Computed properties of RbHSO4 (P21/c)

RbHSO4 was modelled from CsHSO4 (P21/c) by replacing Cs by Rb.

The geometry is from PBEsol (VASP, 520 eV cutoff) under symmetry constraints. Single-point runs followed with the hybrid HSE06@PBE (GPAW) and LAK (VASP). Values from the machine-learned potential MACE-MPA-0 follow a separate relaxation.

Computing times, on virtual CPUs of a shared server
Method | k-points | One run
PBEsol (VASP) | 4×3×2 | not given
LAK (VASP) | 4×3×2 | not given
HSE06@PBE (GPAW) | 2×2×1 | 2.9 min on 6 CPUs
MACE-MPA-0 | n/a | 1 s on 1 CPU
One run is the wall time to compute the 28-atom cell from scratch, at fixed geometry with those k-points, plus any analysis of its bands, orbitals and charges, which differs between methods.

The formation energy's elemental references include the S8 molecule.

Monoclinic, P21/c (No. 14), with a = 7.811 Å, b = 5.699 Å, c = 10.656 Å, β = 120.2°
H 4e (0.028, 0.498, 0.2794)
O 4e (0.688, 0.248, 0.2061), 4e (0.412, 0.731, 0.0534), 4e (0.110, 0.959, 0.3714), 4e (0.868, 0.032, 0.1096)
S 4e (0.747, 0.261, 0.0964)
Rb 4e (0.284, 0.269, 0.1485)

S has 4 O at 1.45 to 1.57 Å.

At 0 K, PBEsol finds no imaginary vibration at the zone centre, though MACE-MPA-0 finds almost no stiffness against one strain.

Property | Method and value
Band gap (eV) | PBEsol gives 5.61, HSE06@PBE gives 7.54, LAK gives 6.14
Formation energy (eV/atom) | PBEsol gives −1.672, MACE-MPA-0 gives −1.730
Volume per atom (Å³) | PBEsol gives 14.64, MACE-MPA-0 gives 16.33
Bulk modulus (GPa) | PBEsol gives 15
Harmonic-mean electron mass (m_e) | PBEsol gives 0.515, LAK gives 0.495
Shear modulus (GPa) | PBEsol gives 7
Debye temperature from elasticity (K) | PBEsol gives 213

In PBEsol the gap is direct; the valence edge is mainly O p.

A sample of this composition has been made, with a cell that fits Pc (Binns et al., 2016).